Relaxed structures: Hg3Se2Cl2

In Hg3Se2Cl2, one Se atom in 8 was replaced by P, As or Bi. All runs used one cell of 28 atoms, in which the atoms and the lattice relaxed.

Hg3Se2Cl2 (I213), relaxed in PBEsol (VASP):
{"group": "I2_13", "cell": {"a": 9.091}, "sites": [["Cl", "8a", 0.0121, 0.0121, 0.0121], ["Hg", "12b", 0, 0.25, 0.3111], ["Se", "8a", 0.225, 0.275, 0.725]]}

P substituting for Se in Hg3Se2Cl2 (I213), 1 in 8, spin-polarized, relaxed in PBEsol (VASP):
{"group": "R3", "cell": {"a": 13.045, "c": 15.479}, "sites": [["Cl", "3a", 0, 0, 0.1972], ["Cl", "3a", 0, 0, 0.7606], ["Cl", "9b", 0.158, 0.8185, 0.5816], ["Cl", "9b", 0.1638, 0.8095, 0.0821], ["Hg", "9b", 0.0177, 0.795, 0.73], ["Hg", "9b", 0.0204, 0.7828, 0.2265], ["Hg", "9b", 0.0722, 0.1858, 0.9482], ["Hg", "9b", 0.0744, 0.1897, 0.4418], ["P", "3a", 0, 0, 0.0227], ["Se", "3a", 0, 0, 0.5268], ["Se", "9b", 0.1487, 0.3419, 0.8288], ["Se", "9b", 0.149, 0.3463, 0.3251]]}

As substituting for Se in Hg3Se2Cl2 (I213), 1 in 8, spin-polarized, relaxed in PBEsol (VASP):
{"group": "R3", "cell": {"a": 13.077, "c": 15.49}, "sites": [["As", "3a", 0, 0, 0.029], ["Cl", "3a", 0, 0, 0.2053], ["Cl", "3a", 0, 0, 0.7632], ["Cl", "9b", 0.1573, 0.818, 0.5806], ["Cl", "9b", 0.1655, 0.8086, 0.082], ["Hg", "9b", 0.0171, 0.7954, 0.7303], ["Hg", "9b", 0.0207, 0.7804, 0.2265], ["Hg", "9b", 0.0702, 0.1902, 0.9476], ["Hg", "9b", 0.0747, 0.1897, 0.441], ["Se", "3a", 0, 0, 0.5257], ["Se", "9b", 0.1496, 0.347, 0.3248], ["Se", "9b", 0.151, 0.3447, 0.8263]]}

Bi substituting for Se in Hg3Se2Cl2 (I213), 1 in 8, spin-polarized, relaxed in PBEsol (VASP):
{"group": "R3", "cell": {"a": 13.148, "c": 15.55}, "sites": [["Bi", "3a", 0, 0, 0.0403], ["Cl", "3a", 0, 0, 0.2252], ["Cl", "3a", 0, 0, 0.7691], ["Cl", "9b", 0.1546, 0.8168, 0.5775], ["Cl", "9b", 0.1682, 0.8061, 0.0817], ["Hg", "9b", 0.0159, 0.7959, 0.7324], ["Hg", "9b", 0.0216, 0.7759, 0.2273], ["Hg", "9b", 0.0629, 0.2014, 0.9452], ["Hg", "9b", 0.075, 0.189, 0.4382], ["Se", "3a", 0, 0, 0.5224], ["Se", "9b", 0.1516, 0.3494, 0.3248], ["Se", "9b", 0.1578, 0.3532, 0.8206]]}
